Trigonal In2AlP2Bi from first principles

In2AlP2Bi was modelled from In2AlP2Sb (P3m1; itself made from InP by substitution) by replacing Sb by Bi.

The geometry is from PBE (VASP, 450 eV cutoff) under symmetry constraints. Values from the machine-learned potential PET-OMAD-S follow a separate relaxation.

Computing times, on virtual CPUs of a shared server
Method | k-points | One run
PBE (VASP) | 10×10×4 | not given
r2SCAN (GPAW) | 10×10×4 | 2 min on 8 CPUs
HSEsol (VASP) | 6×6×2 | not given
PET-OMAD-S | n/a | under 1 s on 1 CPU
One run is the wall time to compute the 6-atom cell from scratch, at fixed geometry with those k-points, plus any analysis of its bands, orbitals and charges, which differs between methods.

The density of states is a broadened average over interpolated bands, and can be 20% or more from the value at the Fermi level itself. The formation energy's elemental references include orthorhombic P.

The crystal is trigonal (P3m1). Its primitive cell in JSON:
{"lattice_angstrom": [[4.2506, 0.0, 0.0], [-2.1253, 3.6811, 0.0], [0.0, 0.0, 10.855]], "species": ["Al", "P", "P", "In", "In", "Bi"], "fractional": [[0.3333, 0.6667, 0.3305], [0.6667, 0.3333, 0.3892], [0.3333, 0.6667, 0.1109], [0.0, 0.0, 0.0333], [0.6667, 0.3333, 0.6266], [0.0, 0.0, 0.7595]]}

Property | Method and value
Formation energy (eV/atom) | PBE gives −0.132, PET-OMAD-S gives −0.120
Volume per atom (Å³) | PBE gives 28.31, PET-OMAD-S gives 26.94
Bulk modulus (GPa) | PET-OMAD-S gives 55
Density of states at E_F (states/eV per atom) | PBE gives 0.20

It has no band gap in PBE.

At 0 K, PET-OMAD-S finds a vibration that is very soft or unstable.